Crystal record: SrAu2GaAl (I-4m2)

SrAu2GaAl was built from SrPt2GaAl (I-4m2) by replacing Pt by Au.

We optimised the atoms and lattice with plane-wave r2SCAN in our DFT code, keeping the symmetry. We then ran RPA@r2SCAN (VASP) on the result. For comparison we relaxed it with PBEsol (our DFT code) and the machine-learned potential MACE-MPA-0.

Computing times, on virtual CPUs of a shared AMD EPYC server
Method | k-points | One run
r2SCAN (our DFT code) | 9×9×9 | 65 s on 1 CPU
r2SCAN (VASP) | 9×9×9 | not given
PBEsol (our DFT code) | 9×9×9 | 41 s on 1 CPU
r2SCAN+rVV10 (VASP) | 9×9×9 | not given
OFR2 (VASP) | 9×9×9 | not given
HSE06 (our DFT code) | 7×7×7 | 63 s on 4 CPUs
RPA@r2SCAN (VASP) | n/a | not given
MACE-MPA-0 | n/a | under 1 s on 1 CPU
One run is the wall time to compute the 5-atom cell from scratch, at fixed geometry with those k-points, plus any analysis of its bands, orbitals and charges, which differs between methods. The RPA's time for a cell covers about twenty starts of its program, on the primitive cell and several k-meshes, which count as one run.

The RPA's numerical error is about 5 meV per atom in a crystal with a clear gap and 15 in one without, or at times three times that, so it doesn't resolve smaller differences. The density of states is a broadened average over interpolated bands, and can be 20% or more from the value at the Fermi level itself.

Property | r2SCAN | PBEsol | RPA@r2SCAN | MACE-MPA-0
Formation energy (eV/atom) | −0.657 | −0.621 | −0.576 | −0.609
Volume per atom (Å³) | 21.57 | 21.08 | n/a | 22.18
Bulk modulus (GPa) | n/a | 80 | n/a | 61
Density of states at E_F (states/eV per atom) | 0.46 | 0.49 | n/a | n/a
Shear modulus (GPa) | n/a | 24 | n/a | 21
Debye temperature from elasticity (K) | n/a | 199 | n/a | 184
Highest phonon at Γ (cm⁻¹) | n/a | 248 | n/a | 229

It has no band gap in r2SCAN. It has none in HSE06 either.

At 0 K, PBEsol finds no imaginary vibration at the zone centre.

data_SrAu2GaAl
_symmetry_space_group_name_H-M 'I-4m2'
_symmetry_Int_Tables_number 119
_cell_length_a 4.374
_cell_length_b 4.374
_cell_length_c 11.274
_cell_angle_alpha 90
_cell_angle_beta 90
_cell_angle_gamma 90
loop_
_atom_site_label
_atom_site_fract_x
_atom_site_fract_y
_atom_site_fract_z
Al1 0 0.5 0.25
Ga1 0.5 0 0.25
Sr1 0 0 0
Au1 0 0 0.3736